Tetragonal Mn2FeCoP4 from first principles

Mn2FeCoP4 was built from Mn2FeCoN4 (I-4) by replacing N by P.

How was it computed?
Structure relaxed by PBEsol in a DFT program. Relaxed separately: the machine-learned potential SevenNet-0.

Computing times, on virtual CPUs of a shared AMD EPYC server
Method | k-points | One run
PBEsol | 12×12×12 | 2.7 min on 2 CPUs
SevenNet-0 | n/a | under 1 s on 1 CPU
One run is the wall time to compute the 8-atom cell from scratch, at fixed geometry with those k-points, plus any analysis of its bands, orbitals and charges, which differs between methods.

A machine-learned potential finds that this structure, once disturbed, distorts and gains at least 399 meV per atom. The formation energy's elemental references include antiferromagnetic fcc Mn and orthorhombic P. The density of states is a broadened average over interpolated bands, and can be 20% or more from the value at the Fermi level itself. Bulk Mn2FeCoP4 was computed with parallel spins. At its relaxed geometry under PBEsol, one antiparallel start ends about 15 meV per magnetic atom higher, and no other order was tried.

What does the calculation predict?
Property | PBEsol | SevenNet-0
Formation energy (eV/atom) | −0.055 | −0.052
Spin moment per atom (μB) | 0.26 | n/a
Volume per atom (Å³) | 15.30 | 16.87
Density of states at E_F (states/eV per atom) | 0.81 | n/a

It has no band gap in PBEsol. The hybrid HSE06 in a DFT program has no result, as its electronic state failed the program's own checks. PBEsol+DMFT in the program w2dynamics has no result, as it moved more charge than its fixed density allows.

What is known of its stability?
At 0 K, SevenNet-0 finds it unstable, with imaginary vibration at the zone centre (down to 81i cm⁻¹).

Where are the atoms?
Tetragonal, I-4 (No. 82), with a = 5.045 Å, c = 9.618 Å
P 8g (0.240, 0.251, 0.125)
Mn 2b (0, 0, 1/2), 2d (1/2, 0, 1/4)
Fe 2c (0, 1/2, 1/4)
Co 2a (0, 0, 0)